Relaxed structures: InSe

In InSe, one In atom in 16 was replaced by C, Al or Cd. All runs used one cell of 32 atoms, in which the atoms and the lattice relaxed.

InSe (P63/mmc), relaxed in HSE06+D3(BJ):
{"group": "P6_3/mmc", "cell": {"a": 3.979, "c": 16.504}, "sites": [["In", "4f", "1/3", "2/3", 0.1663], ["Se", "4f", "1/3", "2/3", 0.5897]]}

C substituting for In in InSe (P63/mmc), 1 in 16, spin-polarized, relaxed in r2SCAN+D3(BJ):
{"group": "P3m1", "cell": {"a": 7.986, "c": 16.779}, "sites": [["C", "1a", 0, 0, 0.1665], ["In", "1a", 0, 0, 0.3025], ["In", "1c", "2/3", "1/3", 0.6687], ["In", "1c", "2/3", "1/3", 0.8358], ["In", "3d", 0.1667, 0.3333, 0.668], ["In", "3d", 0.1667, 0.3334, 0.8336], ["In", "3d", 0.5046, 0.0093, 0.1672], ["In", "3d", 0.5049, 0.0099, 0.331], ["Se", "1a", 0, 0, 0.592], ["Se", "1a", 0, 0, 0.9093], ["Se", "1c", "2/3", "1/3", 0.0848], ["Se", "1c", "2/3", "1/3", 0.4136], ["Se", "3d", 0.0001, 0.5001, 0.5919], ["Se", "3d", 0.0025, 0.5013, 0.9109], ["Se", "3d", 0.1368, 0.2737, 0.1122], ["Se", "3d", 0.1576, 0.3152, 0.3942]]}

C substituting for In in InSe (P63/mmc), 1 in 16, spin-polarized, relaxed in rVV10:
{"group": "P3m1", "cell": {"a": 8.167, "c": 16.705}, "sites": [["C", "1a", 0, 0, 0.1645], ["In", "1a", 0, 0, 0.3033], ["In", "1c", "2/3", "1/3", 0.6672], ["In", "1c", "2/3", "1/3", 0.8383], ["In", "3d", 0.1669, 0.3337, 0.6659], ["In", "3d", 0.167, 0.334, 0.8351], ["In", "3d", 0.5035, 0.0071, 0.1654], ["In", "3d", 0.5036, 0.0072, 0.3331], ["Se", "1a", 0, 0, 0.5886], ["Se", "1a", 0, 0, 0.9118], ["Se", "1c", "2/3", "1/3", 0.0831], ["Se", "1c", "2/3", "1/3", 0.4155], ["Se", "3d", 0.0036, 0.5018, 0.9149], ["Se", "3d", 0.1345, 0.269, 0.1085], ["Se", "3d", 0.1571, 0.3142, 0.3981], ["Se", "3d", 0.5001, 0.0002, 0.5883]]}

C substituting for In in InSe (P63/mmc), 1 in 16, spin-polarized, relaxed in r2SCAN+rVV10:
{"group": "P3m1", "cell": {"a": 7.978, "c": 16.755}, "sites": [["C", "1a", 0, 0, 0.1661], ["In", "1a", 0, 0, 0.3024], ["In", "1c", "2/3", "1/3", 0.6685], ["In", "1c", "2/3", "1/3", 0.8358], ["In", "3d", 0.1667, 0.3334, 0.6679], ["In", "3d", 0.1668, 0.3335, 0.8337], ["In", "3d", 0.5047, 0.0094, 0.1672], ["In", "3d", 0.5049, 0.0097, 0.3312], ["Se", "1a", 0, 0, 0.5915], ["Se", "1a", 0, 0, 0.9097], ["Se", "1c", "2/3", "1/3", 0.0844], ["Se", "1c", "2/3", "1/3", 0.4141], ["Se", "3d", 0.0002, 0.5001, 0.5914], ["Se", "3d", 0.0025, 0.5013, 0.9115], ["Se", "3d", 0.1369, 0.2739, 0.1116], ["Se", "3d", 0.1574, 0.3149, 0.3947]]}

Al substituting for In in InSe (P63/mmc), 1 in 16, relaxed in r2SCAN+D3(BJ):
{"group": "P3m1", "cell": {"a": 8.003, "c": 17.015}, "sites": [["Al", "1a", 0, 0, 0.1587], ["In", "1a", 0, 0, 0.3173], ["In", "1c", "2/3", "1/3", 0.6684], ["In", "1c", "2/3", "1/3", 0.8322], ["In", "3d", 0.1667, 0.3334, 0.6683], ["In", "3d", 0.1668, 0.3337, 0.8318], ["In", "3d", 0.5001, 0.0001, 0.334], ["In", "3d", 0.5031, 0.0062, 0.1708], ["Se", "1a", 0, 0, 0.5937], ["Se", "1a", 0, 0, 0.9065], ["Se", "1c", "2/3", "1/3", 0.0916], ["Se", "1c", "2/3", "1/3", 0.4086], ["Se", "3d", 0.0001, 0.5001, 0.5935], ["Se", "3d", 0.0004, 0.5002, 0.9071], ["Se", "3d", 0.1603, 0.3206, 0.0989], ["Se", "3d", 0.162, 0.3239, 0.4033]]}

Al substituting for In in InSe (P63/mmc), 1 in 16, relaxed in rVV10:
{"group": "P3m1", "cell": {"a": 8.168, "c": 16.982}, "sites": [["Al", "1a", 0, 0, 0.1565], ["In", "1a", 0, 0, 0.3175], ["In", "1c", "2/3", "1/3", 0.6669], ["In", "1c", "2/3", "1/3", 0.8339], ["In", "3d", 0.0007, 0.5004, 0.3359], ["In", "3d", 0.1667, 0.3334, 0.6667], ["In", "3d", 0.1669, 0.3339, 0.8334], ["In", "3d", 0.5028, 0.0056, 0.1695], ["Se", "1a", 0, 0, 0.5903], ["Se", "1a", 0, 0, 0.9095], ["Se", "1c", "2/3", "1/3", 0.089], ["Se", "1c", "2/3", "1/3", 0.4116], ["Se", "3d", 0, 0.5, 0.5901], ["Se", "3d", 0.0006, 0.5003, 0.9105], ["Se", "3d", 0.1596, 0.3192, 0.0957], ["Se", "3d", 0.1615, 0.323, 0.4065]]}

Al substituting for In in InSe (P63/mmc), 1 in 16, relaxed in r2SCAN+rVV10:
{"group": "P3m1", "cell": {"a": 7.995, "c": 16.993}, "sites": [["Al", "1a", 0, 0, 0.1584], ["In", "1a", 0, 0, 0.3175], ["In", "1c", "2/3", "1/3", 0.6682], ["In", "1c", "2/3", "1/3", 0.8323], ["In", "3d", 0.1667, 0.3334, 0.6682], ["In", "3d", 0.1669, 0.3337, 0.8319], ["In", "3d", 0.5, 0.0001, 0.3342], ["In", "3d", 0.503, 0.006, 0.1707], ["Se", "1a", 0, 0, 0.5932], ["Se", "1a", 0, 0, 0.9069], ["Se", "1c", "2/3", "1/3", 0.0914], ["Se", "1c", "2/3", "1/3", 0.4091], ["Se", "3d", 0.0001, 0.5001, 0.593], ["Se", "3d", 0.0003, 0.5002, 0.9076], ["Se", "3d", 0.1605, 0.3209, 0.0983], ["Se", "3d", 0.1619, 0.3238, 0.4039]]}

Al substituting for In in InSe (P63/mmc), 1 in 16, relaxed in HSE06+D3(BJ):
{"group": "P3m1", "cell": {"a": 7.921, "c": 16.468}, "sites": [["Al", "1a", 0, 0, 0.1567], ["In", "1a", 0, 0, 0.3195], ["In", "1c", "2/3", "1/3", 0.6664], ["In", "1c", "2/3", "1/3", 0.8343], ["In", "3d", 0.1666, 0.3332, 0.6663], ["In", "3d", 0.1668, 0.3336, 0.8339], ["In", "3d", 0.5, 0.0001, 0.336], ["In", "3d", 0.5029, 0.0057, 0.1686], ["Se", "1a", 0, 0, 0.5891], ["Se", "1a", 0, 0, 0.9111], ["Se", "1c", "2/3", "1/3", 0.0871], ["Se", "1c", "2/3", "1/3", 0.413], ["Se", "3d", 0.0002, 0.5001, 0.589], ["Se", "3d", 0.0005, 0.5002, 0.9116], ["Se", "3d", 0.1606, 0.3211, 0.0942], ["Se", "3d", 0.1619, 0.3237, 0.4079]]}

Cd substituting for In in InSe (P63/mmc), 1 in 16, spin-polarized, relaxed in r2SCAN+D3(BJ):
{"group": "P3m1", "cell": {"a": 8.086, "c": 16.722}, "sites": [["Cd", "1a", 0, 0, 0.1646], ["In", "1a", 0, 0, 0.3291], ["In", "1c", "2/3", "1/3", 0.6669], ["In", "1c", "2/3", "1/3", 0.8338], ["In", "3d", 0.0028, 0.5014, 0.3324], ["In", "3d", 0.0058, 0.5029, 0.1655], ["In", "3d", 0.1667, 0.3333, 0.8342], ["In", "3d", 0.1667, 0.3335, 0.6675], ["Se", "1a", 0, 0, 0.5933], ["Se", "1a", 0, 0, 0.9083], ["Se", "1c", "2/3", "1/3", 0.096], ["Se", "1c", "2/3", "1/3", 0.4053], ["Se", "3d", 0.0004, 0.5002, 0.5928], ["Se", "3d", 0.1663, 0.3325, 0.4076], ["Se", "3d", 0.1679, 0.3359, 0.0926], ["Se", "3d", 0.5002, 0.0003, 0.9082]]}

Cd substituting for In in InSe (P63/mmc), 1 in 16, spin-polarized, relaxed in rVV10:
{"group": "P3m1", "cell": {"a": 8.249, "c": 16.766}, "sites": [["Cd", "1a", 0, 0, 0.1621], ["In", "1a", 0, 0, 0.3286], ["In", "1c", "2/3", "1/3", 0.6654], ["In", "1c", "2/3", "1/3", 0.8348], ["In", "3d", 0.0031, 0.5016, 0.3343], ["In", "3d", 0.0056, 0.5028, 0.1649], ["In", "3d", 0.1667, 0.3333, 0.8353], ["In", "3d", 0.1667, 0.3334, 0.6661], ["Se", "1a", 0, 0, 0.5904], ["Se", "1a", 0, 0, 0.911], ["Se", "1c", "2/3", "1/3", 0.0935], ["Se", "1c", "2/3", "1/3", 0.4084], ["Se", "3d", 0.0005, 0.5002, 0.59], ["Se", "3d", 0.1659, 0.3318, 0.4105], ["Se", "3d", 0.1682, 0.3365, 0.09], ["Se", "3d", 0.5002, 0.0004, 0.9108]]}

Cd substituting for In in InSe (P63/mmc), 1 in 16, spin-polarized, relaxed in r2SCAN+rVV10:
{"group": "P3m1", "cell": {"a": 8.077, "c": 16.702}, "sites": [["Cd", "1a", 0, 0, 0.1646], ["In", "1a", 0, 0, 0.3292], ["In", "1c", "2/3", "1/3", 0.6668], ["In", "1c", "2/3", "1/3", 0.8339], ["In", "3d", 0.0029, 0.5014, 0.3325], ["In", "3d", 0.0058, 0.5029, 0.1655], ["In", "3d", 0.1667, 0.3333, 0.8343], ["In", "3d", 0.1667, 0.3335, 0.6674], ["Se", "1a", 0, 0, 0.5927], ["Se", "1a", 0, 0, 0.9088], ["Se", "1c", "2/3", "1/3", 0.0955], ["Se", "1c", "2/3", "1/3", 0.4058], ["Se", "3d", 0.0004, 0.5002, 0.5923], ["Se", "3d", 0.1662, 0.3325, 0.4081], ["Se", "3d", 0.1679, 0.3357, 0.0921], ["Se", "3d", 0.5002, 0.0003, 0.9087]]}
